Relaxed structures: Ba2BiTaO6

In Ba2BiTaO6, every Ba atom was replaced by Ca or Sr. Each began in the structure of Ba2BiTaO6, and the atoms and the lattice relaxed within its symmetry.

Ba2BiTaO6 (Pmm2), relaxed in PBEsol (VASP):
{"group": "Pmm2", "cell": {"a": 4.05, "b": 7.961, "c": 5.386}, "sites": [["Ba", "2g", 0, 0.2545, 0.8648], ["Bi", "1d", 0.5, 0.5, 0.4028], ["O", "1a", 0, 0, 0.4143], ["O", "1b", 0, 0.5, 0.5668], ["O", "1c", 0.5, 0, 0.039], ["O", "1d", 0.5, 0.5, 0.9938], ["O", "2h", 0.5, 0.2133, 0.5441], ["Ta", "1c", 0.5, 0, 0.385]]}

Ba2BiTaO6 (Pmm2), relaxed in revPBE (our DFT code):
{"group": "Pmm2", "cell": {"a": 4.105, "b": 8.137, "c": 5.651}, "sites": [["Ba", "2g", 0, 0.255, 0.8532], ["Bi", "1d", 0.5, 0.5, 0.3991], ["O", "1a", 0, 0, 0.4148], ["O", "1b", 0, 0.5, 0.5663], ["O", "1c", 0.5, 0, 0.054], ["O", "1d", 0.5, 0.5, 0.0108], ["O", "2h", 0.5, 0.2098, 0.5416], ["Ta", "1c", 0.5, 0, 0.385]]}

Ba2BiTaO6 (Pmm2), relaxed in r2SCAN (our DFT code):
{"group": "Pmm2", "cell": {"a": 4.068, "b": 7.994, "c": 5.433}, "sites": [["Ba", "2g", 0, 0.2536, 0.8677], ["Bi", "1d", 0.5, 0.5, 0.405], ["O", "1a", 0, 0, 0.4067], ["O", "1b", 0, 0.5, 0.566], ["O", "1c", 0.5, 0, 0.0402], ["O", "1d", 0.5, 0.5, 0.0015], ["O", "2h", 0.5, 0.2109, 0.5412], ["Ta", "1c", 0.5, 0, 0.3824]]}

Ca2BiTaO6 (Pmm2), unstable to distortion according to a learned potential, relaxed in PBEsol (VASP):
{"group": "Pmm2", "cell": {"a": 3.873, "b": 7.779, "c": 5.413}, "sites": [["Bi", "1d", 0.5, 0.5, 0.358], ["Ca", "2g", 0, 0.278, 0.7959], ["O", "1a", 0, 0, 0.5264], ["O", "1b", 0, 0.5, 0.5455], ["O", "1c", 0.5, 0, 0.0915], ["O", "1d", 0.5, 0.5, 0.9507], ["O", "2h", 0.5, 0.2291, 0.5635], ["Ta", "1c", 0.5, 0, 0.4287]]}

Ca2BiTaO6 (Pmm2), unstable to distortion according to a learned potential, relaxed in revPBE (our DFT code):
{"group": "Pmm2", "cell": {"a": 3.953, "b": 8.005, "c": 5.611}, "sites": [["Bi", "1d", 0.5, 0.5, 0.3518], ["Ca", "2g", 0, 0.28, 0.7803], ["O", "1a", 0, 0, 0.5326], ["O", "1b", 0, 0.5, 0.5371], ["O", "1c", 0.5, 0, 0.1134], ["O", "1d", 0.5, 0.5, 0.9609], ["O", "2h", 0.5, 0.2271, 0.5632], ["Ta", "1c", 0.5, 0, 0.4369]]}

Ca2BiTaO6 (Pmm2), unstable to distortion according to a learned potential, relaxed in r2SCAN (our DFT code):
{"group": "Pmm2", "cell": {"a": 3.874, "b": 7.783, "c": 5.441}, "sites": [["Bi", "1d", 0.5, 0.5, 0.3581], ["Ca", "2g", 0, 0.2781, 0.7965], ["O", "1a", 0, 0, 0.5254], ["O", "1b", 0, 0.5, 0.5442], ["O", "1c", 0.5, 0, 0.0937], ["O", "1d", 0.5, 0.5, 0.9521], ["O", "2h", 0.5, 0.2281, 0.5624], ["Ta", "1c", 0.5, 0, 0.428]]}

Sr2BiTaO6 (Pmm2), unstable to distortion according to a learned potential, relaxed in PBEsol (VASP):
{"group": "Pmm2", "cell": {"a": 3.968, "b": 7.799, "c": 5.383}, "sites": [["Bi", "1d", 0.5, 0.5, 0.3872], ["O", "1a", 0, 0, 0.4504], ["O", "1b", 0, 0.5, 0.562], ["O", "1c", 0.5, 0, 0.0531], ["O", "1d", 0.5, 0.5, 0.976], ["O", "2h", 0.5, 0.2182, 0.5586], ["Sr", "2g", 0, 0.2627, 0.8376], ["Ta", "1c", 0.5, 0, 0.3985]]}

Sr2BiTaO6 (Pmm2), unstable to distortion according to a learned potential, relaxed in revPBE (our DFT code):
{"group": "Pmm2", "cell": {"a": 4.036, "b": 8.034, "c": 5.576}, "sites": [["Bi", "1d", 0.5, 0.5, 0.3801], ["O", "1a", 0, 0, 0.466], ["O", "1b", 0, 0.5, 0.5549], ["O", "1c", 0.5, 0, 0.0738], ["O", "1d", 0.5, 0.5, 0.9854], ["O", "2h", 0.5, 0.217, 0.5553], ["Sr", "2g", 0, 0.2653, 0.8215], ["Ta", "1c", 0.5, 0, 0.4059]]}

Sr2BiTaO6 (Pmm2), unstable to distortion according to a learned potential, relaxed in r2SCAN (our DFT code):
{"group": "Pmm2", "cell": {"a": 3.974, "b": 7.798, "c": 5.417}, "sites": [["Bi", "1d", 0.5, 0.5, 0.3884], ["O", "1a", 0, 0, 0.4447], ["O", "1b", 0, 0.5, 0.5621], ["O", "1c", 0.5, 0, 0.054], ["O", "1d", 0.5, 0.5, 0.9798], ["O", "2h", 0.5, 0.2165, 0.5578], ["Sr", "2g", 0, 0.2621, 0.8392], ["Ta", "1c", 0.5, 0, 0.3966]]}

Sr2BiTaO6 (Pmm2), held on the lattice of Ba2BiTaO6, relaxed in PBEsol (VASP):
{"group": "Pmm2", "cell": {"a": 4.05, "b": 7.961, "c": 5.386}, "sites": [["Bi", "1d", 0.5, 0.5, 0.3834], ["O", "1a", 0, 0, 0.4706], ["O", "1b", 0, 0.5, 0.5507], ["O", "1c", 0.5, 0, 0.0668], ["O", "1d", 0.5, 0.5, 0.9765], ["O", "2h", 0.5, 0.2187, 0.5574], ["Sr", "2g", 0, 0.2648, 0.8239], ["Ta", "1c", 0.5, 0, 0.4091]]}

Sr2BiTaO6 (Pmm2), held on the lattice of Ba2BiTaO6, relaxed in revPBE (our DFT code):
{"group": "Pmm2", "cell": {"a": 4.105, "b": 8.138, "c": 5.65}, "sites": [["Bi", "1d", 0.5, 0.5, 0.3738], ["O", "1a", 0, 0, 0.4823], ["O", "1b", 0, 0.5, 0.5433], ["O", "1c", 0.5, 0, 0.0902], ["O", "1d", 0.5, 0.5, 0.9877], ["O", "2h", 0.5, 0.217, 0.5565], ["Sr", "2g", 0, 0.2669, 0.8069], ["Ta", "1c", 0.5, 0, 0.4154]]}

Sr2BiTaO6 (Pmm2), held on the lattice of Ba2BiTaO6, relaxed in r2SCAN (our DFT code):
{"group": "Pmm2", "cell": {"a": 4.068, "b": 7.993, "c": 5.432}, "sites": [["Bi", "1d", 0.5, 0.5, 0.3831], ["O", "1a", 0, 0, 0.4693], ["O", "1b", 0, 0.5, 0.549], ["O", "1c", 0.5, 0, 0.0704], ["O", "1d", 0.5, 0.5, 0.9814], ["O", "2h", 0.5, 0.2168, 0.5564], ["Sr", "2g", 0, 0.2643, 0.8225], ["Ta", "1c", 0.5, 0, 0.4085]]}
